Crystal record: C10H18Br2Sb4Te2Sn (P-1)

This crystal was modelled from C10H18Br2N4S2Sn (P-1) by replacing S by Te, then replacing N by Sb.

How was it computed?
The geometry is from rVV10 (our DFT code, 420 eV cutoff) under symmetry constraints. Single-point runs followed with the hybrid HSE06+D3(BJ) (VASP).

Computing times, on virtual CPUs of a shared AMD EPYC server
Method | k-points | One run
rVV10 (our DFT code) | 3×3×2 | 76 s on 1 CPU
HSE06+D3(BJ) (VASP) | 2×2×1 | not given
DD-r2SCANH (our DFT code) | 2×2×1 | 52 s on 2 CPUs
One run is the wall time to compute the 37-atom cell from scratch, at fixed geometry with those k-points, plus any analysis of its bands, orbitals and charges, which differs between methods. One run of DD-r2SCANH (our DFT code) leaves out the run for its permittivity.

An atom moved by 2.7 Å as the cell relaxed, so its bonds may not be those that it was built with. The cell's proportions changed by 29% as it relaxed. Spin-orbit coupling is left out of the properties listed below, though the crystal holds Sb and Te. The formation energy's elemental references include the Br2 molecule and diamond-cubic C.

Where are the atoms?
The crystal is triclinic, P-1 (No. 2), with a = 7.075 Å, b = 8.945 Å, c = 9.840 Å, α = 76.7°, β = 73.3°, γ = 81.9°. Its sites are H 2i (0.325, 0.160, 0.923), 2i (0.106, 0.278, 0.992), 2i (0.347, 0.230, 0.150), 2i (0.330, 0.028, 0.178), 2i (0.119, 0.151, 0.248), 2i (0.268, 0.303, 0.678), 2i (0.189, 0.440, 0.447), 2i (0.175, 0.088, 0.576), 2i (0.887, 0.465, 0.091); C 2i (0.194, 0.168, 0.015), 2i (0.249, 0.142, 0.157), 2i (0.740, 0.235, 0.349), 2i (0.264, 0.429, 0.645), 2i (0.222, 0.503, 0.520); Sb 2i (0.206, 0.752, 0.460), 2i (0.655, 0.448, 0.215); Te 2i (0.698, 0.023, 0.308); Br 2i (0.258, 0.751, 0.088); Sn 1a (0, 0, 0).

What is known of its stability?
At 0 K, rVV10 finds almost no stiffness against one strain. In rVV10 it is unstable against its elements.

What does the calculation predict?
Property | rVV10 | HSE06+D3(BJ)
Band gap (eV) | 0.82 | 1.45
Formation energy (eV/atom) | 0.136 | n/a
Volume per atom (Å³) | 15.64 | n/a
Harmonic-mean electron mass (m_e) | 0.714 | n/a

In rVV10 the gap is indirect; the valence edge is mainly C p, Sb p and Te p; the conduction edge is mainly C p and Sb p. The hybrid DD-r2SCANH in our DFT code disagrees on the band gap, giving 1.90 eV. r2SCAN+D3(BJ) in the program VASP has no result, as its relaxation didn't settle in 14 steps. r2SCAN+D3(BJ) in our DFT code has no result, as its relaxation didn't settle in 14 steps.